Computed properties of SrPbSn2O6 (Pmn21)

SrPbSn2O6 was modelled from SrPbRu2O6 (Pmn21; itself made from SrRuO3 by substitution) by replacing Ru by Sn.

How was it computed?
We optimised the atoms and lattice with plane-wave PBE, keeping the symmetry. We then ran the hybrid HSE06 on the result. For comparison we relaxed it with the machine-learned potential SevenNet-l3i5.

Computing times, on virtual CPUs of a shared Intel Xeon (Granite Rapids) server
Method | k-points | One run
PBE | 4×5×5 | 99 s on 1 CPU
r2SCAN | 4×5×5 | 2.7 min on 1 CPU
HSE06 | 2×3×3 | 4.4 min on 2 CPUs
SevenNet-l3i5 | n/a | 1.2 s on 1 CPU
One run is the wall time to compute the 20-atom cell from scratch, at fixed geometry with those k-points, plus any analysis of its bands, orbitals and charges, which differs between methods.

The HSE06 k-mesh misses a band edge, which was reached by a step of 0.11 eV along the PBE bands. Spin-orbit coupling is left out of the properties listed below, though the crystal holds Pb. In PBE, the valence edge lies off the points of symmetry and was only roughly located, which at times puts the hole mass 10% or more off.

Where are the atoms?
data_SrPbSn2O6
_symmetry_space_group_name_H-M 'Pmn21'
_symmetry_Int_Tables_number 31
_cell_length_a 8.207
_cell_length_b 5.822
_cell_length_c 5.805
_cell_angle_alpha 90
_cell_angle_beta 90
_cell_angle_gamma 90
loop_
_atom_site_label
_atom_site_fract_x
_atom_site_fract_y
_atom_site_fract_z
O1 0.2869 0.4682 0.2829
O2 0.2103 0.0358 0.7134
O3 0 0.7307 0.4309
O4 0 0.2417 0.0751
Sr1 0 0.2832 0.5074
Sn1 0.2493 0.247 0.0002
Pb1 0 0.7684 0.9936

What does the calculation predict?
Property | Method and value
Band gap (eV) | PBE gives 1.24, HSE06 gives 2.29
Formation energy (eV/atom) | PBE gives −1.780, SevenNet-l3i5 gives −1.810
Volume per atom (Å³) | PBE gives 13.87, SevenNet-l3i5 gives 13.91
Bulk modulus (GPa) | SevenNet-l3i5 gives 143
Harmonic-mean electron mass (m_e) | PBE gives 0.713
Harmonic-mean hole mass (m_e) | PBE gives 1.62

In PBE the gap is indirect; the valence edge is mainly O p and Pb s; the conduction edge is mainly Sn s and O p.

What is known of its stability?
At 0 K, SevenNet-l3i5 finds no imaginary vibration in a supercell of 80 atoms.